Relaxed structures: CrRh3

In CrRh3, one Cr atom in 8 was replaced by Ni, Cu or Cd. All runs used one cell of 32 atoms, in which the atoms and the lattice relaxed.

Ni substituting for Cr in CrRh3 (Pm-3m), 1 in 8, spin-polarized, relaxed in PBEsol (doubtful):
{"group": "Pm-3m", "cell": {"a": 7.47}, "sites": [["Cr", "1b", 0.5, 0.5, 0.5], ["Cr", "3c", 0, 0.5, 0.5], ["Cr", "3d", 0, 0, 0.5], ["Ni", "1a", 0, 0, 0], ["Rh", "12i", 0, 0.2508, 0.2508], ["Rh", "12j", 0.2498, 0.2498, 0.5]]}

Cu substituting for Cr in CrRh3 (Pm-3m), 1 in 8, spin-polarized, relaxed in PBEsol:
{"group": "Pm-3m", "cell": {"a": 7.474}, "sites": [["Cr", "1b", 0.5, 0.5, 0.5], ["Cr", "3c", 0, 0.5, 0.5], ["Cr", "3d", 0, 0, 0.5], ["Cu", "1a", 0, 0, 0], ["Rh", "12i", 0, 0.2524, 0.2524], ["Rh", "12j", 0.2501, 0.2501, 0.5]]}

Cu substituting for Cr in CrRh3 (Pm-3m), 1 in 8, spin-polarized, relaxed in HSE06 (doubtful):
{"group": "Pm-3m", "cell": {"a": 7.575}, "sites": [["Cr", "1b", 0.5, 0.5, 0.5], ["Cr", "3c", 0, 0.5, 0.5], ["Cr", "3d", 0, 0, 0.5], ["Cu", "1a", 0, 0, 0], ["Rh", "12i", 0, 0.2499, 0.2499], ["Rh", "12j", 0.2503, 0.2503, 0.5]]}

Cd substituting for Cr in CrRh3 (Pm-3m), 1 in 8, spin-polarized, relaxed in PBEsol:
{"group": "Pm-3m", "cell": {"a": 7.509}, "sites": [["Cd", "1a", 0, 0, 0], ["Cr", "1b", 0.5, 0.5, 0.5], ["Cr", "3c", 0, 0.5, 0.5], ["Cr", "3d", 0, 0, 0.5], ["Rh", "12i", 0, 0.2578, 0.2578], ["Rh", "12j", 0.2513, 0.2513, 0.5]]}

Cd substituting for Cr in CrRh3 (Pm-3m), 1 in 8, spin-polarized, relaxed in HSE06 (doubtful):
{"group": "Pm-3m", "cell": {"a": 7.612}, "sites": [["Cd", "1a", 0, 0, 0], ["Cr", "1b", 0.5, 0.5, 0.5], ["Cr", "3c", 0, 0.5, 0.5], ["Cr", "3d", 0, 0, 0.5], ["Rh", "12i", 0, 0.255, 0.255], ["Rh", "12j", 0.2507, 0.2507, 0.5]]}
